Relaxed structures: WMoO4

A uniaxial stress strained WMoO4 along [010]. Positive strain is tensile. Indices refer to the conventional cell of the ordered crystal (Cmmm). On the tetragonal axes of the simpler crystal in which Mo and W aren't told apart, [010] is of the type <110>. The atoms and the rest of the lattice relaxed, so that the only stress is the imposed one.

WMoO4 (Cmmm), relaxed in PBE:
{"group": "Cmmm", "cell": {"a": 7.012, "b": 7.044, "c": 2.719}, "sites": [["Mo", "2a", 0, 0, 0], ["O", "4h", 0.2207, 0, 0.5], ["O", "4i", 0, 0.284, 0], ["W", "2c", 0, 0.5, 0.5]]}

WMoO4 (Cmmm), -1.5% uniaxial strain along [010], relaxed in PBE:
{"group": "Cmmm", "cell": {"a": 6.938, "b": 7.007, "c": 2.735}, "sites": [["Mo", "2a", 0, 0, 0], ["O", "4g", 0.2156, 0.5, 0], ["O", "4j", 0, 0.2203, 0.5], ["W", "2c", 0, 0.5, 0.5]]}

WMoO4 (Cmmm), -0.75% uniaxial strain along [010], relaxed in PBE:
{"group": "Cmmm", "cell": {"a": 6.991, "b": 7.009, "c": 2.727}, "sites": [["Mo", "2a", 0, 0, 0], ["O", "4g", 0.2159, 0.5, 0], ["O", "4j", 0, 0.2205, 0.5], ["W", "2c", 0, 0.5, 0.5]]}

WMoO4 (Cmmm), +0.75% uniaxial strain along [010], relaxed in PBE:
{"group": "Cmmm", "cell": {"a": 7.013, "b": 7.097, "c": 2.712}, "sites": [["Mo", "2a", 0, 0, 0], ["O", "4h", 0.2207, 0, 0.5], ["O", "4i", 0, 0.284, 0], ["W", "2c", 0, 0.5, 0.5]]}

WMoO4 (Cmmm), +1.5% uniaxial strain along [010], relaxed in PBE:
{"group": "Cmmm", "cell": {"a": 7.014, "b": 7.149, "c": 2.707}, "sites": [["Mo", "2a", 0, 0, 0], ["O", "4h", 0.2208, 0, 0.5], ["O", "4i", 0, 0.2841, 0], ["W", "2c", 0, 0.5, 0.5]]}

WMoO4 (Cmmm), +1.5% uniaxial strain along [010], other dimensions held, relaxed in PBE:
{"group": "Cmmm", "cell": {"a": 7.012, "b": 7.149, "c": 2.719}, "sites": [["Mo", "2a", 0, 0, 0], ["O", "4h", 0.2207, 0, 0.5], ["O", "4i", 0, 0.2845, 0], ["W", "2c", 0, 0.5, 0.5]]}
